InGaSb2 (P4/mmm)

The starting structure is that of InSb (Pm-3m), with half of the In replaced by Ga in one ordered arrangement.

We optimised the atoms and lattice with plane-wave r2SCAN in VASP, keeping the symmetry. For comparison we relaxed it with PBE (Quantum ESPRESSO), the machine-learned potential SevenNet-0 and PW91 (VASP).

Computing times, on virtual CPUs of a shared server
Method | k-points | One run
r2SCAN (VASP) | 11×11×6 | not given
r2SCAN (GPAW) | 11×11×6 | 3.2 min on 8 CPUs
PBE (Quantum ESPRESSO) | 11×11×6 | not given
PW91 (VASP) | 11×11×6 | not given
LAK (VASP) | 11×11×6 | not given
SevenNet-0 | n/a | under 1 s on 1 CPU
One run is the wall time to compute the 4-atom cell from scratch, at fixed geometry with those k-points, plus any analysis of its bands, orbitals and charges, which differs between methods.

A machine-learned potential finds that this structure, once disturbed, distorts and gains at least 94 meV per atom. The density of states is a broadened average over interpolated bands, and can be 20% or more from the value at the Fermi level itself. The Fermi velocity is from interpolated bands, which at times puts it 10 to 20% too low.

{"space_group": "P4/mmm (No. 123)", "abc_angstrom": [3.824, 3.824, 7.023], "angles": [90, 90, 90], "sites": [["Ga", "1a", 0, 0, 0], ["In", "1b", 0, 0, 0.5], ["Sb", "2h", 0.5, 0.5, 0.2116]]}

Property | r2SCAN | PBE | SevenNet-0 | PW91
Formation energy (eV/atom) | 0.181 | 0.101 | 0.069 | 0.109
Volume per atom (Å³) | 25.68 | 26.11 | 25.98 | 26.21
Density of states at E_F (states/eV per atom) | 0.45 | 0.50 | n/a | 0.51
Mean Fermi velocity (10⁵ m/s) | 9.6 | 9.3 | n/a | 9.2

It has no band gap in r2SCAN.

At 0 K, SevenNet-0 finds a vibration that is very soft or unstable. In r2SCAN it is unstable against its elements.